Crystal record: In2B4PSb5 (Cm)

In2B4PSb5 was modelled from In2Al4PSb5 (Cm; itself made from AlSb by substitution) by replacing Al by B.

The geometry is from r2SCAN (VASP, 520 eV cutoff) under symmetry constraints. Values from PBEsol (VASP) and the machine-learned potential PET-OMat-S follow a separate relaxation.

Computing times, on virtual CPUs of a shared Intel Xeon server
Method | k-points | One run
r2SCAN (VASP) | 7×5×7 | not given
r2SCAN (GPAW) | 7×5×7 | 20 min on 8 CPUs
PBEsol (VASP) | 7×5×7 | not given
HSE06 (VASP) | 4×3×4 | not given
PET-OMat-S | n/a | under 1 s on 1 CPU
One run is the wall time to compute the 12-atom cell from scratch, at fixed geometry with those k-points, plus any analysis of its bands, orbitals and charges, which differs between methods.

The formation energy's elemental references include orthorhombic P. The density of states is a broadened average over interpolated bands, and can be 20% or more from the value at the Fermi level itself.

The crystal is monoclinic (Cm). Its primitive cell in fractional coordinates:
a, b, c = 3.898, 6.787, 10.647 Å; α, β, γ = 108.6°, 100.55°, 90°
B 0.0118 0.0141 0.0236
B 0.6583 0.9901 0.3165
B 0.5096 0.5095 0.0193
B 0.167 0.5021 0.3341
P 0.2666 0.5974 0.5332
In 0.3346 0.9723 0.6693
In 0.8291 0.5199 0.6582
Sb 0.475 0.1397 0.9501
Sb 0.7719 0.1065 0.5438
Sb 0.1261 0.1279 0.2523
Sb 0.9736 0.6451 0.9473
Sb 0.6262 0.6254 0.2525

At 0 K, PET-OMat-S finds a vibration that is very soft or unstable. In r2SCAN it is unstable against its elements.

Formation energy (eV/atom): r2SCAN gives 0.293, PBEsol gives 0.361, PET-OMat-S gives 0.350
Volume per atom (Å³): r2SCAN gives 21.83, PBEsol gives 21.30, PET-OMat-S gives 21.99
Bulk modulus (GPa): PET-OMat-S gives 67
Density of states within 0.4 eV of E_F (states/eV per atom): r2SCAN gives 0.14, PBEsol gives 0.20

It has no band gap in r2SCAN.